Relaxed structures: MnFe2Co2Ni7

In MnFe2Co2Ni7, one Fe atom in 8 was replaced by Al, Ga or Ru. All runs used one cell of 48 atoms, in which the atoms and the lattice relaxed.

MnFe2Co2Ni7 (P4/mmm), spin-polarized, relaxed in PBEsol:
{"group": "P4/mmm", "cell": {"a": 3.476, "c": 10.588}, "sites": [["Co", "2h", 0.5, 0.5, 0.1664], ["Fe", "2g", 0, 0, 0.1664], ["Mn", "1b", 0, 0, 0.5], ["Ni", "1d", 0.5, 0.5, 0.5], ["Ni", "2f", 0, 0.5, 0], ["Ni", "4i", 0, 0.5, 0.3308]]}

MnFe2Co2Ni7 (P4/mmm), spin-polarized, relaxed in r2SCAN:
{"group": "P4/mmm", "cell": {"a": 3.516, "c": 10.669}, "sites": [["Co", "2h", 0.5, 0.5, 0.1654], ["Fe", "2g", 0, 0, 0.1666], ["Mn", "1b", 0, 0, 0.5], ["Ni", "1d", 0.5, 0.5, 0.5], ["Ni", "2f", 0, 0.5, 0], ["Ni", "4i", 0, 0.5, 0.331]]}

Al substituting for Fe in MnFe2Co2Ni7 (P4/mmm), 1 in 8, spin-polarized, relaxed in PBEsol:
{"group": "I4mm", "cell": {"a": 6.957, "c": 21.171}, "sites": [["Al", "2a", 0, 0, 0.4168], ["Co", "8c", 0.2467, 0.2467, 0.9167], ["Co", "8c", 0.2499, 0.2499, 0.0834], ["Fe", "2a", 0, 0, 0.0833], ["Fe", "2a", 0, 0, 0.583], ["Fe", "2a", 0, 0, 0.917], ["Fe", "4b", 0, 0.5, 0.0832], ["Fe", "4b", 0, 0.5, 0.4168], ["Mn", "2a", 0, 0, 0.2502], ["Mn", "2a", 0, 0, 0.7498], ["Mn", "4b", 0, 0.5, 0.25], ["Ni", "8c", 0.2499, 0.2499, 0.7499], ["Ni", "8d", 0, 0.2497, 0.8343], ["Ni", "8d", 0, 0.2498, 0.0004], ["Ni", "8d", 0, 0.2499, 0.6653], ["Ni", "8d", 0, 0.2499, 0.1654], ["Ni", "8d", 0, 0.2519, 0.3341], ["Ni", "8d", 0, 0.2521, 0.5004]]}

Al substituting for Fe in MnFe2Co2Ni7 (P4/mmm), 1 in 8, spin-polarized, relaxed in r2SCAN:
{"group": "I4mm", "cell": {"a": 7.038, "c": 21.325}, "sites": [["Al", "2a", 0, 0, 0.4166], ["Co", "8c", 0.2468, 0.2468, 0.9173], ["Co", "8c", 0.25, 0.25, 0.0828], ["Fe", "2a", 0, 0, 0.0835], ["Fe", "2a", 0, 0, 0.5831], ["Fe", "2a", 0, 0, 0.9169], ["Fe", "4b", 0, 0.5, 0.0833], ["Fe", "4b", 0, 0.5, 0.4167], ["Mn", "2a", 0, 0, 0.2501], ["Mn", "2a", 0, 0, 0.7498], ["Mn", "4b", 0, 0.5, 0.25], ["Ni", "8c", 0.2498, 0.2498, 0.7498], ["Ni", "8d", 0, 0.2496, 0.0008], ["Ni", "8d", 0, 0.2497, 0.8341], ["Ni", "8d", 0, 0.25, 0.1654], ["Ni", "8d", 0, 0.2501, 0.6653], ["Ni", "8d", 0, 0.2514, 0.5004], ["Ni", "8d", 0, 0.2515, 0.3342]]}

Ga substituting for Fe in MnFe2Co2Ni7 (P4/mmm), 1 in 8, spin-polarized, relaxed in PBEsol:
{"group": "I4mm", "cell": {"a": 6.958, "c": 21.181}, "sites": [["Co", "8c", 0.2469, 0.2469, 0.9167], ["Co", "8c", 0.2498, 0.2498, 0.0834], ["Fe", "2a", 0, 0, 0.0833], ["Fe", "2a", 0, 0, 0.5834], ["Fe", "2a", 0, 0, 0.917], ["Fe", "4b", 0, 0.5, 0.083], ["Fe", "4b", 0, 0.5, 0.4168], ["Ga", "2a", 0, 0, 0.4169], ["Mn", "2a", 0, 0, 0.2498], ["Mn", "2a", 0, 0, 0.7498], ["Mn", "4b", 0, 0.5, 0.2501], ["Ni", "8c", 0.2498, 0.2498, 0.7498], ["Ni", "8d", 0, 0.2496, 0.8343], ["Ni", "8d", 0, 0.2497, 0.0003], ["Ni", "8d", 0, 0.2501, 0.6653], ["Ni", "8d", 0, 0.2501, 0.1654], ["Ni", "8d", 0, 0.2522, 0.3338], ["Ni", "8d", 0, 0.2524, 0.5007]]}

Ga substituting for Fe in MnFe2Co2Ni7 (P4/mmm), 1 in 8, spin-polarized, relaxed in r2SCAN:
{"group": "I4mm", "cell": {"a": 7.038, "c": 21.336}, "sites": [["Co", "8c", 0.2469, 0.2469, 0.9173], ["Co", "8c", 0.2499, 0.2499, 0.0829], ["Fe", "2a", 0, 0, 0.0836], ["Fe", "2a", 0, 0, 0.5835], ["Fe", "2a", 0, 0, 0.9169], ["Fe", "4b", 0, 0.5, 0.0832], ["Fe", "4b", 0, 0.5, 0.4167], ["Ga", "2a", 0, 0, 0.4167], ["Mn", "2a", 0, 0, 0.2498], ["Mn", "2a", 0, 0, 0.7498], ["Mn", "4b", 0, 0.5, 0.2501], ["Ni", "8c", 0.2497, 0.2497, 0.7498], ["Ni", "8d", 0, 0.2495, 0.0006], ["Ni", "8d", 0, 0.2498, 0.8341], ["Ni", "8d", 0, 0.2502, 0.1654], ["Ni", "8d", 0, 0.2503, 0.6653], ["Ni", "8d", 0, 0.2518, 0.5006], ["Ni", "8d", 0, 0.2519, 0.334]]}

Ru substituting for Fe in MnFe2Co2Ni7 (P4/mmm), 1 in 8, spin-polarized, relaxed in PBEsol:
{"group": "I4mm", "cell": {"a": 6.959, "c": 21.255}, "sites": [["Co", "8c", 0.2484, 0.2484, 0.9167], ["Co", "8c", 0.2497, 0.2497, 0.0836], ["Fe", "2a", 0, 0, 0.0833], ["Fe", "2a", 0, 0, 0.5837], ["Fe", "2a", 0, 0, 0.9168], ["Fe", "4b", 0, 0.5, 0.0839], ["Fe", "4b", 0, 0.5, 0.4169], ["Mn", "2a", 0, 0, 0.2497], ["Mn", "2a", 0, 0, 0.7498], ["Mn", "4b", 0, 0.5, 0.2493], ["Ni", "8c", 0.2497, 0.2497, 0.7497], ["Ni", "8d", 0, 0.2495, 0.0003], ["Ni", "8d", 0, 0.2495, 0.8343], ["Ni", "8d", 0, 0.2498, 0.1654], ["Ni", "8d", 0, 0.2498, 0.6654], ["Ni", "8d", 0, 0.2516, 0.501], ["Ni", "8d", 0, 0.2523, 0.3336], ["Ru", "2a", 0, 0, 0.4167]]}

Ru substituting for Fe in MnFe2Co2Ni7 (P4/mmm), 1 in 8, spin-polarized, relaxed in r2SCAN:
{"group": "I4mm", "cell": {"a": 7.038, "c": 21.43}, "sites": [["Co", "8c", 0.2476, 0.2476, 0.9173], ["Co", "8c", 0.2497, 0.2497, 0.0831], ["Fe", "2a", 0, 0, 0.0835], ["Fe", "2a", 0, 0, 0.5837], ["Fe", "2a", 0, 0, 0.9166], ["Fe", "4b", 0, 0.5, 0.0839], ["Fe", "4b", 0, 0.5, 0.4168], ["Mn", "2a", 0, 0, 0.2496], ["Mn", "2a", 0, 0, 0.7498], ["Mn", "4b", 0, 0.5, 0.2494], ["Ni", "8c", 0.2498, 0.2498, 0.7496], ["Ni", "8d", 0, 0.2497, 0.0007], ["Ni", "8d", 0, 0.2497, 0.8338], ["Ni", "8d", 0, 0.2498, 0.6655], ["Ni", "8d", 0, 0.2498, 0.1655], ["Ni", "8d", 0, 0.2517, 0.5012], ["Ni", "8d", 0, 0.2521, 0.3334], ["Ru", "2a", 0, 0, 0.4168]]}
